Relaxed structures: Mg2Cd3ZnTe6

One point defect at a time was put into Mg2Cd3ZnTe6: Mg vacancy; Cd-on-Mg antisite. The perfect cell has 24 atoms. Its lattice was held, and the atoms relaxed.

A neutral Mg vacancy in Mg2Cd3ZnTe6 (P-4m2), 24-atom cell, spin-polarized, relaxed in r2SCAN:
23
Lattice="-4.5581 4.5581 0 -4.5581 -4.5581 0 4.5581 0 19.3973" pbc="T T T"
Cd -4.558 0 0.101
Cd 0 0 0.101
Te -4.484 -2.279 1.765
Te -4.632 2.279 1.765
Mg -2.279 2.279 3.273
Te -6.837 0.046 4.842
Te -2.279 -0.046 4.842
Cd -4.558 0 6.49
Cd 0 0 6.49
Te -4.567 -2.279 8.223
Te -4.55 2.279 8.223
Zn -2.279 -2.279 9.649
Zn -2.279 2.279 9.664
Te -2.279 -0.003 11.104
Te 2.279 0.003 11.104
Cd -4.558 0 12.808
Cd 0 0 12.808
Te 0.005 -2.279 14.499
Te -0.005 2.279 14.499
Mg -2.279 -2.279 16.136
Mg -2.279 2.279 16.155
Te -2.279 -0.01 17.764
Te 2.279 0.01 17.764

A neutral Mg vacancy in Mg2Cd3ZnTe6 (P-4m2), 24-atom cell, spin-polarized, relaxed in PBEsol (doubtful):
23
Lattice="-4.5225 4.5225 0 -4.5225 -4.5225 0 4.5225 0 19.2348" pbc="T T T"
Cd -4.522 0 0.235
Cd 0 0 0.235
Te -4.319 -2.261 1.91
Te -4.726 2.261 1.91
Mg -2.261 2.261 3.267
Te -2.261 -0.199 4.667
Te -6.784 0.199 4.667
Cd -4.522 0 6.315
Cd 0 0 6.315
Te -4.542 -2.261 8.063
Te -4.503 2.261 8.063
Zn -2.261 -2.261 9.49
Zn -2.261 2.261 9.529
Te -2.261 -0.008 10.971
Te 2.261 0.008 10.971
Cd -4.522 0 12.683
Cd 0 0 12.683
Te 0.012 -2.261 14.376
Te -0.012 2.261 14.376
Mg -2.261 -2.261 16.042
Mg -2.261 2.261 16.087
Te -2.261 -0.022 17.727
Te 2.261 0.022 17.727

A neutral Cd-on-Mg antisite in Mg2Cd3ZnTe6 (P-4m2), 24-atom cell, relaxed in r2SCAN:
24
Lattice="-4.5581 4.5581 0 -4.5581 -4.5581 0 4.5581 0 19.3973" pbc="T T T"
Te -4.586 -2.279 1.654
Te -4.531 2.279 1.654
Cd -2.279 -2.279 3.294
Mg -2.279 2.279 3.295
Te -6.837 -0.027 4.935
Te -2.279 0.027 4.935
Cd -4.558 0 6.609
Cd 0 0 6.609
Te -4.556 -2.279 8.286
Te -4.56 2.279 8.286
Zn -2.279 -2.279 9.711
Zn -2.279 2.279 9.707
Te -2.279 0.001 11.132
Te 2.279 -0.001 11.132
Cd -4.558 0 12.808
Cd 0 0 12.808
Te -0.001 -2.279 14.487
Te 0.001 2.279 14.487
Mg -2.279 -2.279 16.095
Mg -2.279 2.279 16.09
Te -2.279 0.003 17.699
Te 2.279 -0.003 17.699
Cd -4.558 0 19.377
Cd 0 0 19.377

A neutral Cd-on-Mg antisite in Mg2Cd3ZnTe6 (P-4m2), 24-atom cell, relaxed in PBEsol:
24
Lattice="-4.5225 4.5225 0 -4.5225 -4.5225 0 4.5225 0 19.2348" pbc="T T T"
Te -4.539 -2.261 1.64
Te -4.506 2.261 1.64
Cd -2.261 -2.261 3.272
Mg -2.261 2.261 3.274
Te -6.784 -0.015 4.906
Te -2.261 0.015 4.906
Cd -4.522 0 6.558
Cd 0 0 6.558
Te -4.522 -2.261 8.214
Te -4.523 2.261 8.214
Zn -2.261 -2.261 9.624
Zn -2.261 2.261 9.623
Te -2.261 0 11.032
Te 2.261 0 11.032
Cd -4.522 0 12.689
Cd 0 0 12.689
Te -0.001 -2.261 14.344
Te 0.001 2.261 14.344
Mg -2.261 -2.261 15.957
Mg -2.261 2.261 15.954
Te -2.261 0.001 17.568
Te 2.261 -0.001 17.568
Cd -4.522 0 19.223
Cd 0 0 19.223
